Relaxed structures: Co3Pt2Ni3

One point defect at a time was put into Co3Pt2Ni3: Pt-on-Co antisite (next to 2 Co, 6 Ni and 4 Pt); Pt-on-Ni antisite (next to 4 Co, 4 Ni and 4 Pt). The perfect cell has 32 atoms. Its lattice was held, and the atoms relaxed.

Co3Pt2Ni3 (P-4m2), spin-polarized, relaxed in r2SCAN:
{"group": "P-4m2", "cell": {"a": 3.685, "c": 7.095}, "sites": [["Co", "1b", 0.5, 0.5, 0], ["Co", "2g", 0, 0.5, 0.7529], ["Ni", "1c", 0.5, 0.5, 0.5], ["Ni", "2g", 0, 0.5, 0.25], ["Pt", "1a", 0, 0, 0], ["Pt", "1d", 0, 0, 0.5]]}

A neutral Pt-on-Co antisite (next to 2 Co, 6 Ni and 4 Pt) in Co3Pt2Ni3 (P-4m2), 32-atom cell, spin-polarized, relaxed in r2SCAN:
32
Lattice="0 7.3692 0 -7.3692 0 0 3.6846 3.6846 7.0948" pbc="T T T"
Pt -3.687 3.685 0.004
Pt 0.002 3.685 0.004
Co -1.842 3.685 1.748
Ni -3.651 1.847 1.766
Ni -0.034 1.847 1.766
Co -5.527 3.685 1.759
Ni -3.651 5.522 1.766
Ni -0.034 5.522 1.766
Pt -5.527 7.369 1.767
Co -1.842 7.369 1.76
Pt -3.68 3.685 3.54
Pt -0.005 3.685 3.54
Ni -1.842 1.856 3.557
Ni -1.842 5.513 3.557
Ni 1.842 5.518 3.597
Pt -3.64 7.369 3.598
Pt -0.045 7.369 3.598
Ni 1.842 9.22 3.597
Ni -1.842 3.685 5.321
Ni 1.842 3.685 5.292
Co -3.681 5.528 5.341
Co -0.004 5.528 5.341
Ni -1.842 7.369 5.342
Ni 1.842 7.369 5.331
Co -3.681 9.21 5.341
Co -0.004 9.21 5.341
Pt 0.054 3.685 7.049
Pt 3.631 3.685 7.049
Co -1.842 5.539 7.044
Co -1.842 9.199 7.044
Co 1.842 5.54 7.09
Co 1.842 9.198 7.09

A neutral Pt-on-Co antisite (next to 2 Co, 6 Ni and 4 Pt) in Co3Pt2Ni3 (P-4m2), 32-atom cell, spin-polarized, relaxed in PBEsol:
32
Lattice="0 7.2292 0 -7.2292 0 0 3.6146 3.6146 7.1655" pbc="T T T"
Pt -3.614 3.615 0.001
Pt -0.001 3.615 0.001
Ni -3.572 1.821 1.779
Ni -0.042 1.821 1.779
Co -5.422 3.615 1.781
Co -1.807 3.615 1.777
Ni -3.572 5.409 1.779
Ni -0.042 5.409 1.779
Pt -5.422 7.229 1.794
Co -1.807 7.229 1.779
Ni -1.807 1.823 3.588
Pt -3.615 3.615 3.579
Pt 0 3.615 3.579
Ni -1.807 5.406 3.588
Ni 1.807 5.412 3.623
Pt -3.565 7.229 3.63
Pt -0.05 7.229 3.63
Ni 1.807 9.046 3.623
Ni -1.807 3.615 5.381
Ni 1.807 3.615 5.363
Co -3.608 5.422 5.388
Co -0.006 5.422 5.388
Ni -1.807 7.229 5.408
Ni 1.807 7.229 5.386
Co -3.608 9.036 5.388
Co -0.006 9.036 5.388
Pt 0.044 3.615 7.121
Pt 3.571 3.615 7.121
Co -1.807 5.432 7.121
Co -1.807 9.026 7.121
Co 1.807 5.434 7.156
Co 1.807 9.024 7.156

A neutral Pt-on-Ni antisite (next to 4 Co, 4 Ni and 4 Pt) in Co3Pt2Ni3 (P-4m2), 32-atom cell, spin-polarized, relaxed in r2SCAN:
{"group": "I-4m2", "cell": {"a": 7.369, "c": 14.19}, "sites": [["Co", "2a", 0, 0, 0], ["Co", "2b", 0, 0, 0.5], ["Co", "4f", 0, 0.5, 0.0001], ["Co", "8i", 0, 0.2446, 0.1226], ["Co", "8i", 0, 0.2508, 0.6227], ["Ni", "2d", 0, 0.5, 0.75], ["Ni", "4e", 0, 0, 0.2494], ["Ni", "8i", 0, 0.2444, 0.3757], ["Ni", "8i", 0, 0.2509, 0.8757], ["Pt", "2c", 0, 0.5, 0.25], ["Pt", "8g", 0.25, 0.25, 0], ["Pt", "8h", 0.2444, 0.2556, 0.75]]}

A neutral Pt-on-Ni antisite (next to 4 Co, 4 Ni and 4 Pt) in Co3Pt2Ni3 (P-4m2), 32-atom cell, spin-polarized, relaxed in PBEsol:
{"group": "I-4m2", "cell": {"a": 7.229, "c": 14.331}, "sites": [["Co", "2a", 0, 0, 0], ["Co", "2b", 0, 0, 0.5], ["Co", "4f", 0, 0.5, 0.0006], ["Co", "8i", 0, 0.245, 0.1233], ["Co", "8i", 0, 0.2509, 0.6231], ["Ni", "2d", 0, 0.5, 0.75], ["Ni", "4e", 0, 0, 0.2498], ["Ni", "8i", 0, 0.2447, 0.3764], ["Ni", "8i", 0, 0.2504, 0.8768], ["Pt", "2c", 0, 0.5, 0.25], ["Pt", "8g", 0.2499, 0.2499, 0], ["Pt", "8h", 0.2439, 0.2561, 0.75]]}
